Relaxed structures: Sc5Co

Biaxial strain was applied to Sc5Co in the (001) plane. Positive strain is tensile. The atoms and the rest of the lattice relaxed, so that the only stress is the imposed one.

Sc5Co (C2/m), relaxed in PBEsol (VASP):
{"group": "C2/m", "cell": {"a": 10.901, "b": 3.245, "c": 7.52, "beta": 111.57}, "sites": [["Co", "2c", 0, 0, 0.5], ["Sc", "2a", 0, 0, 0], ["Sc", "4i", 0.1317, 0.5, 0.3718], ["Sc", "4i", 0.1667, 0.5, 0.7892]]}

Sc5Co (C2/m), -1% biaxial strain in the (001) plane, relaxed in r2SCAN (VASP):
{"group": "C2/m", "cell": {"a": 10.974, "b": 3.245, "c": 7.753, "beta": 111.87}, "sites": [["Co", "2c", 0, 0, 0.5], ["Sc", "2a", 0, 0, 0], ["Sc", "4i", 0.1314, 0.5, 0.3733], ["Sc", "4i", 0.1675, 0.5, 0.7856]]}

Sc5Co (C2/m), -1% biaxial strain in the (001) plane, relaxed in PBEsol (VASP):
{"group": "C2/m", "cell": {"a": 10.792, "b": 3.213, "c": 7.575, "beta": 111.44}, "sites": [["Co", "2c", 0, 0, 0.5], ["Sc", "2a", 0, 0, 0], ["Sc", "4i", 0.1318, 0.5, 0.372], ["Sc", "4i", 0.1676, 0.5, 0.7892]]}

Sc5Co (C2/m), -0.5% biaxial strain in the (001) plane, relaxed in r2SCAN (VASP):
{"group": "C2/m", "cell": {"a": 11.03, "b": 3.261, "c": 7.721, "beta": 111.89}, "sites": [["Co", "2c", 0, 0, 0.5], ["Sc", "2a", 0, 0, 0], ["Sc", "4i", 0.1315, 0.5, 0.3731], ["Sc", "4i", 0.1669, 0.5, 0.7857]]}

Sc5Co (C2/m), -0.5% biaxial strain in the (001) plane, relaxed in PBEsol (VASP):
{"group": "C2/m", "cell": {"a": 10.847, "b": 3.229, "c": 7.548, "beta": 111.51}, "sites": [["Co", "2c", 0, 0, 0.5], ["Sc", "2a", 0, 0, 0], ["Sc", "4i", 0.1317, 0.5, 0.372], ["Sc", "4i", 0.1672, 0.5, 0.7892]]}

Sc5Co (C2/m), +0.5% biaxial strain in the (001) plane, relaxed in r2SCAN (VASP):
{"group": "C2/m", "cell": {"a": 11.14, "b": 3.294, "c": 7.66, "beta": 111.93}, "sites": [["Co", "2c", 0, 0, 0.5], ["Sc", "2a", 0, 0, 0], ["Sc", "4i", 0.1316, 0.5, 0.3726], ["Sc", "4i", 0.1656, 0.5, 0.7858]]}

Sc5Co (C2/m), +0.5% biaxial strain in the (001) plane, relaxed in PBEsol (VASP):
{"group": "C2/m", "cell": {"a": 10.956, "b": 3.261, "c": 7.494, "beta": 111.63}, "sites": [["Co", "2c", 0, 0, 0.5], ["Sc", "2a", 0, 0, 0], ["Sc", "4i", 0.1317, 0.5, 0.3717], ["Sc", "4i", 0.1662, 0.5, 0.7892]]}

Sc5Co (C2/m), +1% biaxial strain in the (001) plane, relaxed in r2SCAN (VASP):
{"group": "C2/m", "cell": {"a": 11.195, "b": 3.31, "c": 7.629, "beta": 111.95}, "sites": [["Co", "2c", 0, 0, 0.5], ["Sc", "2a", 0, 0, 0], ["Sc", "4i", 0.1316, 0.5, 0.3723], ["Sc", "4i", 0.165, 0.5, 0.7859]]}

Sc5Co (C2/m), +1% biaxial strain in the (001) plane, relaxed in PBEsol (VASP):
{"group": "C2/m", "cell": {"a": 11.01, "b": 3.278, "c": 7.467, "beta": 111.68}, "sites": [["Co", "2c", 0, 0, 0.5], ["Sc", "2a", 0, 0, 0], ["Sc", "4i", 0.1317, 0.5, 0.3715], ["Sc", "4i", 0.1656, 0.5, 0.7892]]}

Sc5Co (C2/m), +1% biaxial strain in the (001) plane, other dimensions held, relaxed in r2SCAN (VASP):
{"group": "C2/m", "cell": {"a": 11.196, "b": 3.31, "c": 7.701, "beta": 112.1}, "sites": [["Co", "2c", 0, 0, 0.5], ["Sc", "2a", 0, 0, 0], ["Sc", "4i", 0.1313, 0.5, 0.373], ["Sc", "4i", 0.1655, 0.5, 0.785]]}

Sc5Co (C2/m), +1% biaxial strain in the (001) plane, other dimensions held, relaxed in PBEsol (VASP):
{"group": "C2/m", "cell": {"a": 11.01, "b": 3.278, "c": 7.53, "beta": 111.76}, "sites": [["Co", "2c", 0, 0, 0.5], ["Sc", "2a", 0, 0, 0], ["Sc", "4i", 0.1314, 0.5, 0.3721], ["Sc", "4i", 0.1659, 0.5, 0.7884]]}
